Relaxed structures: ScRu4Sn6

Films of ScRu4Sn6 were cut with (001) or (100) faces. Each has the bulk's composition, and bare surfaces. Indices refer to the conventional cell of the ordered crystal (I-42m). The in-plane lattice was held at the bulk's, and all atoms relaxed.

ScRu4Sn6 (I-42m), relaxed in PBEsol:
{"group": "I-42m", "cell": {"a": 6.776, "c": 9.763}, "sites": [["Ru", "8i", 0.1758, 0.1758, 0.5749], ["Sc", "2a", 0, 0, 0], ["Sn", "4c", 0, 0.5, 0], ["Sn", "8i", 0.1713, 0.1713, 0.2899]]}

The (001) surface of ScRu4Sn6 (I-42m), 14.6 Å film, relaxed in r2SCAN:
33
Lattice="6.8175 0 0 0 6.8175 0 0 0 26.867" pbc="T T F"
Sn 1.111 1.111 6.514
Sn 5.707 5.707 6.514
Ru 5.532 1.285 7.842
Ru 1.285 5.532 7.842
Sn 3.409 0 8.527
Sn 0 3.409 8.527
Sc 3.409 3.409 8.772
Ru 1.175 1.175 9.274
Ru 5.643 5.643 9.274
Sn 5.646 1.172 10.582
Sn 1.172 5.646 10.582
Sn 2.211 2.211 11.423
Sn 4.606 4.606 11.423
Ru 4.608 2.21 12.682
Ru 2.21 4.608 12.682
Sc 0 0 13.434
Sn 3.409 0 13.434
Sn 0 3.409 13.434
Ru 2.21 2.21 14.185
Ru 4.608 4.608 14.185
Sn 4.606 2.211 15.444
Sn 2.211 4.606 15.444
Sn 1.172 1.172 16.285
Sn 5.646 5.646 16.285
Ru 5.643 1.175 17.593
Ru 1.175 5.643 17.593
Sc 3.409 3.409 18.095
Sn 3.409 0 18.34
Sn 0 3.409 18.34
Ru 1.285 1.285 19.025
Ru 5.532 5.532 19.025
Sn 5.707 1.111 20.353
Sn 1.111 5.707 20.353

The (001) surface of ScRu4Sn6 (I-42m), 14.6 Å film, relaxed in PBEsol:
33
Lattice="6.7758 0 0 0 6.7758 0 0 0 26.867" pbc="T T F"
Sn 1.109 1.109 6.543
Sn 5.667 5.667 6.543
Ru 5.489 1.287 7.854
Ru 1.287 5.489 7.854
Sn 3.388 0 8.556
Sn 0 3.388 8.556
Sc 3.388 3.388 8.771
Ru 1.144 1.144 9.287
Ru 5.631 5.631 9.287
Sn 5.592 1.184 10.596
Sn 1.184 5.592 10.596
Sn 2.18 2.18 11.422
Sn 4.595 4.595 11.422
Ru 4.563 2.212 12.686
Ru 2.212 4.563 12.686
Sc 0 0 13.434
Sn 3.388 0 13.434
Sn 0 3.388 13.434
Ru 2.212 2.212 14.181
Ru 4.563 4.563 14.181
Sn 4.595 2.18 15.445
Sn 2.18 4.595 15.445
Sn 1.184 1.184 16.271
Sn 5.592 5.592 16.271
Ru 5.631 1.144 17.58
Ru 1.144 5.631 17.58
Sc 3.388 3.388 18.096
Sn 3.388 0 18.311
Sn 0 3.388 18.311
Ru 1.287 1.287 19.013
Ru 5.489 5.489 19.013
Sn 5.667 1.109 20.324
Sn 1.109 5.667 20.324

The (100) surface of ScRu4Sn6 (I-42m), 10.2 Å film, relaxed in r2SCAN:
33
Lattice="9.7949 0 0 0 6.8175 0 0 0 22.1585" pbc="T T F"
Sn 2.244 1.926 6.553
Sn 7.551 4.891 6.553
Ru 8.923 2.589 6.69
Ru 0.872 4.228 6.69
Sn 0 0 7.362
Sn 4.897 0 7.469
Sc 4.897 3.409 8.173
Ru 0.727 2.214 8.821
Ru 9.068 4.603 8.821
Sn 7.781 2.208 8.965
Sn 2.014 4.609 8.965
Ru 5.594 1.238 9.814
Ru 4.201 5.579 9.814
Sn 2.859 1.133 9.873
Sn 6.936 5.684 9.873
Sc 0 0 11.079
Sn 0 3.409 11.079
Sn 4.897 3.409 11.079
Sn 6.936 1.133 12.286
Ru 4.201 1.238 12.345
Ru 5.594 5.579 12.345
Sn 2.859 5.684 12.286
Sn 2.014 2.208 13.193
Sn 7.781 4.609 13.193
Ru 9.068 2.214 13.338
Ru 0.727 4.603 13.338
Sc 4.897 3.409 13.985
Sn 4.897 0 14.689
Sn 0 0 14.796
Ru 0.872 2.589 15.469
Ru 8.923 4.228 15.469
Sn 7.551 1.926 15.606
Sn 2.244 4.891 15.606

The (100) surface of ScRu4Sn6 (I-42m), 10.2 Å film, relaxed in PBEsol:
33
Lattice="9.7627 0 0 0 6.7758 0 0 0 22.1585" pbc="T T F"
Sn 2.289 1.904 6.608
Sn 7.474 4.872 6.608
Ru 8.881 2.597 6.715
Ru 0.881 4.179 6.715
Sn 0 0 7.373
Sn 4.881 0 7.49
Sc 4.881 3.388 8.193
Ru 0.715 2.208 8.819
Ru 9.048 4.568 8.819
Sn 7.744 2.187 8.983
Sn 2.019 4.588 8.983
Ru 5.572 1.215 9.836
Ru 4.191 5.561 9.836
Sn 2.839 1.137 9.879
Sn 6.924 5.639 9.879
Sc 0 0 11.079
Sn 0 3.388 11.079
Sn 4.881 3.388 11.079
Sn 6.924 1.137 12.28
Ru 4.191 1.215 12.322
Sn 2.839 5.639 12.28
Ru 5.572 5.561 12.322
Sn 2.019 2.187 13.175
Sn 7.744 4.588 13.175
Ru 9.048 2.208 13.339
Ru 0.715 4.568 13.339
Sc 4.881 3.388 13.966
Sn 4.881 0 14.669
Sn 0 0 14.785
Ru 0.881 2.597 15.443
Ru 8.881 4.179 15.443
Sn 7.474 1.904 15.55
Sn 2.289 4.872 15.55
